Tetragonal KrCl2 from first principles

KrCl2 was modelled from KrF2 (P42/mnm) by replacing F by Cl.

Method
We optimised the atoms and lattice with plane-wave r2SCAN+rVV10 in our DFT code, keeping the symmetry. We then ran G0W0@r2SCAN (VASP) and mBJ (VASP) on the result. For comparison we relaxed it with rVV10 (our DFT code).

Computing times, on virtual CPUs of a shared AMD EPYC server
Method | k-points | One run
r2SCAN+rVV10 (our DFT code) | 4×4×4 | 26 s on 1 CPU
r2SCAN+rVV10 (VASP) | 4×4×4 | not given
rVV10 (our DFT code) | 4×4×4 | 21 s on 1 CPU
mBJ (VASP) | 4×4×4 | not given
DD-r2SCANH (VASP) | 3×3×2 | not given
HSE06 (VASP) | 3×3×2 | not given
G0W0@r2SCAN (VASP) | 4×4×3 | not given
evGW0@r2SCAN (VASP) | 2×2×2 | not given
G0W0+BSE (VASP) | 4×4×3 | not given
One run is the wall time to compute the 6-atom cell from scratch, at fixed geometry with those k-points, plus any analysis of its bands, orbitals and charges, which differs between methods. One run of DD-r2SCANH (VASP) leaves out the run for its permittivity. The time of a method with +BSE in its name includes its semilocal bands and screening, but not the run whose gap it borrows.

A machine-learned potential finds that this structure, once disturbed, distorts and gains at least 16 meV per atom. The G0W0@r2SCAN gap is rough, as its basis and k-mesh aren't fully converged.

Structure
The crystal is tetragonal (P42/mnm). Its primitive cell in fractional coordinates:
a, b, c = 5.896, 5.896, 7.231 Å; α, β, γ = 90°, 90°, 90°
Cl 0.3801 0.3801 0
Cl 0.6199 0.6199 0
Cl 0.1199 0.8801 0.5
Cl 0.8801 0.1199 0.5
Kr 0 0 0
Kr 0.5 0.5 0.5

Properties
Property | Method and value
Band gap (eV) | r2SCAN+rVV10 gives 3.20, G0W0@r2SCAN gives 7.44, rVV10 gives 2.54, mBJ gives 4.16
Formation energy (eV/atom) | r2SCAN+rVV10 gives −0.058, rVV10 gives −0.075
Volume per atom (Å³) | r2SCAN+rVV10 gives 41.90, rVV10 gives 40.66
Highest TO phonon at Γ (cm⁻¹) | r2SCAN+rVV10 gives 532, rVV10 gives 483

In r2SCAN+rVV10 the gap is indirect; the valence edge is mainly Cl p; the conduction edge is mainly Cl p. The self-consistent evGW0@r2SCAN in the program VASP gives a band gap of 8.01 eV. BEEF-vdW in the program VASP disagrees on the volume per atom, giving 49.12 Å³. TASK in the program GPAW has no result, as it didn't converge within the allowed steps. Excitons were added by the Bethe-Salpeter equation (G0W0+BSE, in VASP), on r2SCAN bands moved rigidly to the gap of G0W0@r2SCAN. In tests, such excitons' binding energies lay 10 to 90% above those of published calculations. The ions are held still. In a polar crystal their screening weakens the real binding, at times severalfold if it is well under 1 eV. The equation's k-mesh and limited bands can put its refractive index 5% off, or 10% near the absorption edge. Too narrow a borrowed gap puts the excitons too low by as much, and an index too high. In G0W0+BSE, the lowest direct exciton's binding energy is 4.55 eV and the mean refractive index at 589 nm is 1.46. The binding energy counts from the smallest direct gap, and that exciton is dark or weak.

Stability
At 0 K, r2SCAN+rVV10 finds a vibration that is very soft or unstable.